Relaxed structures: Sn2S2SeTe

One point defect at a time was put into Sn2S2SeTe: Se vacancy (site 1 of 2); Se-on-Sn antisite (site 3 of 4); Te vacancy (site 1 of 2). The perfect cell has 24 atoms. Its lattice was held, and the atoms relaxed.

Sn2S2SeTe (P1), relaxed in rVV10:
24
Lattice="0.0055 7.7738 -0.0069 1.6678 -3.8799 -6.5802 -12.6587 -1.9526 0.2402" pbc="T T T"
Sn -4.877 -3.886 -5.914
Te -9.26 -1.945 -5.938
Sn -4.875 0.001 -5.917
Te -9.257 1.942 -5.941
S -0.104 1.95 -5.852
S -0.107 -1.937 -5.849
Se -3.617 -1.943 -4.415
Sn 1.072 0.003 -4.393
Se -3.614 1.944 -4.419
Sn 1.075 3.89 -4.397
S -6.881 0 -4.096
S -6.878 3.887 -4.1
Sn -5.733 -1.945 -2.661
Sn -5.73 1.942 -2.664
Se -10.347 -0.006 -2.64
S -0.97 0.003 -2.631
Se -10.344 3.881 -2.643
S -0.967 3.89 -2.634
Sn 0.15 1.945 -1.174
Sn 0.153 5.831 -1.178
Te -4.173 -0.002 -1.071
Te -4.17 3.885 -1.074
S -7.692 1.94 -0.813
S -7.689 5.827 -0.816

A neutral Se vacancy (site 1 of 2) in Sn2S2SeTe (P1), 24-atom cell, relaxed in rVV10:
23
Lattice="0.0055 7.7738 -0.0069 1.6678 -3.8799 -6.5802 -12.6587 -1.9526 0.2402" pbc="T T T"
Sn -4.977 -3.748 -6.221
Sn -4.969 -0.13 -6.217
Te -9.334 -1.939 -5.821
Te -9.34 1.934 -5.788
S -0.184 -1.936 -5.678
S -0.218 1.946 -5.584
Se -3.541 -1.943 -4.58
S -6.753 -3.852 -4.357
S -6.748 -0.033 -4.35
Sn 1.003 0.007 -4.234
Sn 1.002 3.884 -4.228
Sn -5.245 1.942 -2.937
Sn -5.621 -1.945 -2.844
Se -10.419 -0.014 -2.473
Se -10.449 3.886 -2.475
S -1.095 3.87 -2.467
S -1.093 0.018 -2.447
S -7.501 1.944 -1.26
Sn 0.062 1.944 -0.996
S -7.685 5.827 -0.967
Sn 0.031 5.831 -0.998
Te -4.077 -0.13 -0.938
Te -4.072 4.016 -0.944

A neutral Se-on-Sn antisite (site 3 of 4) in Sn2S2SeTe (P1), 24-atom cell, relaxed in rVV10:
24
Lattice="0.0055 7.7738 -0.0069 1.6678 -3.8799 -6.5802 -12.6587 -1.9526 0.2402" pbc="T T T"
Sn -4.892 -0.002 -6.013
Se -4.632 -3.891 -5.931
Te -9.269 -1.942 -5.917
Te -9.275 1.941 -5.915
S -0.131 -1.931 -5.808
S -0.133 1.945 -5.809
Se -3.58 -1.975 -4.456
Se -3.578 1.977 -4.462
Sn 1.054 0.004 -4.377
Sn 1.061 3.893 -4.358
S -6.834 -0.001 -4.129
S -6.938 3.886 -4.072
Sn -5.794 -2.013 -2.709
Sn -5.795 2.009 -2.714
Se -10.372 -0.019 -2.61
S -1.034 0.009 -2.573
Se -10.378 3.897 -2.603
S -0.986 3.885 -2.607
Te -4.144 -0.003 -1.093
Sn 0.129 1.948 -1.134
Te -4.153 3.883 -1.111
Sn 0.121 5.83 -1.14
S -7.643 1.936 -0.849
S -7.638 5.83 -0.844

A neutral Te vacancy (site 1 of 2) in Sn2S2SeTe (P1), 24-atom cell, relaxed in rVV10:
23
Lattice="0.0055 7.7738 -0.0069 1.6678 -3.8799 -6.5802 -12.6587 -1.9526 0.2402" pbc="T T T"
Te -9.252 -1.966 -5.966
Te -9.292 1.952 -5.972
Sn -4.865 -3.88 -5.863
S -0.15 -1.915 -5.883
Sn -4.391 0.004 -5.937
S -0.146 1.913 -5.897
Sn 1.055 -0.005 -4.424
Sn 1.004 3.889 -4.438
S -6.764 0.009 -4.311
Se -3.626 -2.099 -4.137
Se -3.619 2.11 -4.144
S -6.913 3.891 -3.975
Sn -5.894 -1.793 -2.717
Se -10.369 0.009 -2.713
S -0.981 0 -2.659
Sn -5.882 1.804 -2.714
Se -10.378 3.858 -2.678
S -1.006 3.886 -2.607
Sn 0.136 1.947 -1.216
Sn 0.131 5.821 -1.206
Te -4.169 -0.003 -1.018
S -7.645 1.878 -0.836
S -7.646 5.899 -0.844
